Relaxed structures: NiSi2

Films of NiSi2 with (110) faces were cut to different thicknesses. Each has the bulk's composition, and bare surfaces. The in-plane lattice was held at the bulk's, and all atoms relaxed.

The (110) surface of NiSi2 (Fm-3m), 13.5 Å film, relaxed in PBE:
21
Lattice="3.8494 0 0 0 5.4439 0 0 0 24.5471" pbc="T T F"
Si 0 1.271 6.475
Si 0 4.173 6.475
Ni 1.925 2.722 6.559
Si 1.925 1.355 8.371
Si 1.925 4.089 8.371
Ni 0 0 8.527
Ni 1.925 2.722 10.346
Si 0 1.367 10.36
Si 0 4.077 10.36
Ni 0 0 12.274
Si 1.925 1.358 12.274
Si 1.925 4.086 12.274
Si 0 1.367 14.188
Ni 1.925 2.722 14.201
Si 0 4.077 14.188
Ni 0 0 16.02
Si 1.925 1.355 16.176
Si 1.925 4.089 16.176
Ni 1.925 2.722 17.989
Si 0 1.271 18.073
Si 0 4.173 18.073

The (110) surface of NiSi2 (Fm-3m), 17.3 Å film, relaxed in PBE:
27
Lattice="3.8494 0 0 0 5.4439 0 0 0 28.3962" pbc="T T F"
Si 0 1.271 6.476
Ni 1.925 2.722 6.547
Si 0 4.173 6.476
Si 1.925 1.355 8.365
Si 1.925 4.089 8.365
Ni 0 0 8.53
Ni 1.925 2.722 10.329
Si 0 1.368 10.365
Si 0 4.076 10.365
Ni 0 0 12.291
Si 1.925 1.362 12.26
Si 1.925 4.082 12.26
Si 0 1.356 14.198
Ni 1.925 2.722 14.198
Si 0 4.088 14.198
Ni 0 0 16.106
Si 1.925 1.362 16.136
Si 1.925 4.082 16.136
Si 0 1.368 18.032
Si 0 4.076 18.032
Ni 1.925 2.722 18.067
Ni 0 0 19.867
Si 1.925 1.355 20.032
Si 1.925 4.089 20.032
Ni 1.925 2.722 21.849
Si 0 1.271 21.92
Si 0 4.173 21.92
